Relaxed structures: YPt2Cu

Films of YPt2Cu with (100) faces were cut to different thicknesses. Each has the bulk's composition, and bare surfaces. Indices refer to the conventional cell of the ordered crystal (I4/mmm). On the tetragonal axes of the simpler crystal in which Cu and Y aren't told apart, (100) is of the type {110}. The in-plane lattice was held at the bulk's, and all atoms relaxed.

YPt2Cu (I4/mmm), relaxed in PBEsol:
{"group": "I4/mmm", "cell": {"a": 4.079, "c": 7.931}, "sites": [["Cu", "2b", 0, 0, 0.5], ["Pt", "4d", 0, 0.5, 0.25], ["Y", "2a", 0, 0, 0]]}

YPt2Cu (I4/mmm), relaxed in r2SCAN+SOC:
{"group": "I4/mmm", "cell": {"a": 4.116, "c": 7.969}, "sites": [["Cu", "2b", 0, 0, 0.5], ["Pt", "4d", 0, 0.5, 0.25], ["Y", "2a", 0, 0, 0]]}

The (100) surface of YPt2Cu (I4/mmm), 4.1 Å film, relaxed in r2SCAN:
8
Lattice="7.9184 0 0 0 4.1355 0 0 0 15.0393" pbc="T T F"
Y 3.959 2.068 6.232
Pt 1.857 0 6.665
Pt 6.061 0 6.665
Cu 0 2.068 6.681
Cu 3.959 0 8.359
Pt 2.102 2.068 8.374
Pt 5.816 2.068 8.374
Y 0 0 8.808

The (100) surface of YPt2Cu (I4/mmm), 4.1 Å film, relaxed in PBEsol:
8
Lattice="7.9313 0 0 0 4.0786 0 0 0 15.0393" pbc="T T F"
Y 3.966 2.039 6.244
Pt 1.808 0 6.677
Pt 6.124 0 6.677
Cu 0 2.039 6.694
Cu 3.966 0 8.346
Pt 2.158 2.039 8.362
Pt 5.773 2.039 8.362
Y 0 0 8.795

The (100) surface of YPt2Cu (I4/mmm), 4.1 Å film, relaxed in r2SCAN+SOC:
8
Lattice="7.9687 0 0 0 4.1157 0 0 0 15.0393" pbc="T T F"
Y 3.984 2.058 6.216
Pt 1.863 0 6.682
Pt 6.106 0 6.682
Cu 0 2.058 6.696
Cu 3.984 0 8.343
Pt 2.121 2.058 8.357
Pt 5.847 2.058 8.357
Y 0 0 8.824

The (100) surface of YPt2Cu (I4/mmm), 6.1 Å film, relaxed in r2SCAN:
12
Lattice="7.9184 0 0 0 4.1355 0 0 0 17.0786" pbc="T T F"
Y 3.959 2.068 6.285
Cu 0 2.068 6.405
Pt 1.962 0 6.657
Pt 5.957 0 6.657
Y 0 0 8.539
Cu 3.959 0 8.539
Pt 2.145 2.068 8.539
Pt 5.773 2.068 8.539
Pt 1.962 0 10.421
Pt 5.957 0 10.421
Cu 0 2.068 10.673
Y 3.959 2.068 10.794

The (100) surface of YPt2Cu (I4/mmm), 6.1 Å film, relaxed in PBEsol:
12
Lattice="7.9313 0 0 0 4.0786 0 0 0 17.0786" pbc="T T F"
Y 3.966 2.039 6.308
Cu 0 2.039 6.437
Pt 1.956 0 6.676
Pt 5.975 0 6.676
Y 0 0 8.539
Cu 3.966 0 8.539
Pt 2.161 2.039 8.539
Pt 5.771 2.039 8.539
Pt 1.956 0 10.402
Pt 5.975 0 10.402
Cu 0 2.039 10.642
Y 3.966 2.039 10.771

The (100) surface of YPt2Cu (I4/mmm), 6.1 Å film, relaxed in r2SCAN+SOC:
12
Lattice="7.9687 0 0 0 4.1157 0 0 0 17.0786" pbc="T T F"
Y 3.984 2.058 6.28
Cu 0 2.058 6.409
Pt 1.976 0 6.674
Pt 5.993 0 6.674
Y 0 0 8.539
Cu 3.984 0 8.539
Pt 2.167 2.058 8.539
Pt 5.802 2.058 8.539
Pt 1.976 0 10.405
Pt 5.993 0 10.405
Cu 0 2.058 10.669
Y 3.984 2.058 10.798

The (100) surface of YPt2Cu (I4/mmm), 8.2 Å film, relaxed in r2SCAN:
16
Lattice="7.9184 0 0 0 4.1355 0 0 0 19.1179" pbc="T T F"
Y 3.959 2.068 6.275
Cu 0 2.068 6.407
Pt 1.936 0 6.636
Pt 5.982 0 6.636
Cu 3.959 0 8.396
Pt 2.043 2.068 8.509
Pt 5.875 2.068 8.509
Y 0 0 8.579
Y 3.959 2.068 10.539
Pt 1.916 0 10.609
Pt 6.002 0 10.609
Cu 0 2.068 10.722
Pt 2.023 2.068 12.482
Pt 5.895 2.068 12.482
Cu 3.959 0 12.711
Y 0 0 12.843

The (100) surface of YPt2Cu (I4/mmm), 8.2 Å film, relaxed in PBEsol:
16
Lattice="7.9313 0 0 0 4.0786 0 0 0 19.1179" pbc="T T F"
Y 3.966 2.039 6.312
Cu 0 2.039 6.455
Pt 1.935 0 6.668
Pt 5.996 0 6.668
Cu 3.966 0 8.411
Pt 2.051 2.039 8.527
Pt 5.88 2.039 8.527
Y 0 0 8.587
Y 3.966 2.039 10.531
Pt 1.915 0 10.591
Pt 6.017 0 10.591
Cu 0 2.039 10.707
Pt 2.031 2.039 12.45
Pt 5.901 2.039 12.45
Cu 3.966 0 12.663
Y 0 0 12.806

The (100) surface of YPt2Cu (I4/mmm), 8.2 Å film, relaxed in r2SCAN+SOC:
16
Lattice="7.9687 0 0 0 4.1157 0 0 0 19.1179" pbc="T T F"
Y 3.984 2.058 6.273
Cu 0 2.058 6.428
Pt 1.952 0 6.653
Pt 6.017 0 6.653
Cu 3.984 0 8.393
Pt 2.058 2.058 8.507
Pt 5.91 2.058 8.507
Y 0 0 8.587
Y 3.984 2.058 10.531
Pt 1.926 0 10.61
Pt 6.043 0 10.61
Cu 0 2.058 10.725
Pt 2.033 2.058 12.464
Pt 5.936 2.058 12.464
Cu 3.984 0 12.69
Y 0 0 12.845

The (100) surface of YPt2Cu (I4/mmm), 10.2 Å film, relaxed in r2SCAN:
20
Lattice="7.9184 0 0 0 4.1355 0 0 0 21.1572" pbc="T T F"
Y 3.959 2.068 6.27
Cu 0 2.068 6.373
Pt 1.948 0 6.617
Pt 5.97 0 6.617
Cu 3.959 0 8.398
Y 0 0 8.536
Pt 2.048 2.068 8.509
Pt 5.871 2.068 8.509
Pt 1.98 0 10.579
Pt 5.939 0 10.579
Cu 0 2.068 10.579
Y 3.959 2.068 10.579
Y 0 0 12.621
Pt 2.048 2.068 12.648
Pt 5.871 2.068 12.648
Cu 3.959 0 12.759
Pt 1.948 0 14.54
Pt 5.97 0 14.54
Cu 0 2.068 14.784
Y 3.959 2.068 14.887

The (100) surface of YPt2Cu (I4/mmm), 10.2 Å film, relaxed in PBEsol:
20
Lattice="7.9313 0 0 0 4.0786 0 0 0 21.1572" pbc="T T F"
Y 3.966 2.039 6.321
Cu 0 2.039 6.441
Pt 1.945 0 6.667
Pt 5.987 0 6.667
Cu 3.966 0 8.427
Pt 2.055 2.039 8.541
Pt 5.877 2.039 8.541
Y 0 0 8.566
Pt 1.984 0 10.579
Pt 5.947 0 10.579
Cu 0 2.039 10.579
Y 3.966 2.039 10.579
Y 0 0 12.591
Pt 2.055 2.039 12.616
Pt 5.877 2.039 12.616
Cu 3.966 0 12.73
Pt 1.945 0 14.49
Pt 5.987 0 14.49
Cu 0 2.039 14.716
Y 3.966 2.039 14.836

The (100) surface of YPt2Cu (I4/mmm), 10.2 Å film, relaxed in r2SCAN+SOC:
20
Lattice="7.9687 0 0 0 4.1157 0 0 0 21.1572" pbc="T T F"
Y 3.984 2.058 6.274
Cu 0 2.058 6.405
Pt 1.963 0 6.644
Pt 6.006 0 6.644
Cu 3.984 0 8.406
Pt 2.06 2.058 8.513
Pt 5.909 2.058 8.513
Y 0 0 8.551
Pt 1.994 0 10.579
Pt 5.975 0 10.579
Cu 0 2.058 10.579
Y 3.984 2.058 10.579
Y 0 0 12.607
Pt 2.06 2.058 12.644
Pt 5.909 2.058 12.644
Cu 3.984 0 12.751
Pt 1.963 0 14.514
Pt 6.006 0 14.514
Cu 0 2.058 14.752
Y 3.984 2.058 14.883
